Cubic BTaO4 from first principles

This crystal was built from BVO4 (I-4) by replacing V by Ta.

How was it computed?
Structure relaxed by HSE06 in our DFT code. Relaxed separately: r2SCAN (our DFT code), the machine-learned potential PET-OMat-S and SCAN (VASP).

Computing times, on virtual CPUs of a shared AMD EPYC server
Method | k-points | One run
HSE06 (our DFT code) | 7×7×7 | 55 s on 2 CPUs
HSE06 (VASP) | 3×3×3 | not given
r2SCAN (our DFT code) | 7×7×7 | 26 s on 1 CPU
SCAN (VASP) | 7×7×7 | not given
HSEsol (our DFT code) | 3×3×3 | 19 s on 1 CPU
HSE06+BSE (VASP) | 6×6×6 | not given
PET-OMat-S | n/a | under 1 s on 1 CPU
One run is the wall time to compute the 6-atom cell from scratch, at fixed geometry with those k-points, plus any analysis of its bands, orbitals and charges, which differs between methods. Semilocal runs correct the energies, forces and stresses of HSE06 (VASP) and HSEsol (our DFT code) for a coarse k-mesh, and a single run's time leaves them out. The time of a method with +BSE in its name includes its semilocal bands and screening, but not the run whose gap it borrows.

Where are the atoms?
The crystal is cubic (F-43m). Its primitive cell in JSON:
{"lattice_angstrom": [[-2.6805, 2.6805, 3.7908], [2.6805, -2.6805, 3.7908], [2.6805, 2.6805, -3.7908]], "species": ["B", "O", "O", "O", "O", "Ta"], "fractional": [[0.25, 0.75, 0.5], [0.1392, 0.4175, 0.2783], [0.5825, 0.8608, 0.7217], [0.1392, 0.8608, 0.7217], [0.1392, 0.8608, 0.2783], [0.0, 0.0, 0.0]]}

Ta has 4 O at 1.83 Å; B has 4 O at 1.46 Å.

What does the calculation predict?
Band gap (eV): HSE06 gives 6.41, r2SCAN gives 5.38, SCAN gives 5.32
Formation energy (eV/atom): HSE06 gives −2.668, r2SCAN gives −2.728, SCAN gives −2.776
Volume per atom (Å³): HSE06 gives 18.16, r2SCAN gives 18.26, PET-OMat-S gives 18.65, SCAN gives 18.15
Bulk modulus (GPa): PET-OMat-S gives 132
Harmonic-mean electron mass (m_e): r2SCAN gives 0.656, SCAN gives 0.650
Shear modulus (GPa): PET-OMat-S gives 38

In HSE06 the gap is nearly direct; the valence edge is mainly O p; the conduction edge is mainly O s. Excitons were added by the Bethe-Salpeter equation (HSE06+BSE, in VASP), on PBEsol bands moved rigidly to the gap of HSE06. In tests, such excitons' binding energies lay up to 35% above those of published calculations. The ions are held still. In a polar crystal their screening weakens the real binding, at times severalfold if it is well under 1 eV. The equation's k-mesh and limited bands can put its refractive index 5% off, or 10% near the absorption edge. HSE06's gap is often 1 to 3 eV too narrow in a wide-gap crystal, and about 1 eV in a thin film, which puts the excitons too low by as much, and an index up to 15% too high. In HSE06+BSE, the lowest direct exciton's binding energy is 1.80 eV, the lowest bright exciton's energy is 4.86 eV and the mean refractive index at 589 nm is 1.73. The binding energy counts from the smallest direct gap, and that exciton is dark or weak.

What is known of its stability?
At 0 K, HSE06 finds no imaginary vibration at the zone centre, though r2SCAN finds it unstable, with imaginary vibration at the zone centre (down to 25i cm⁻¹).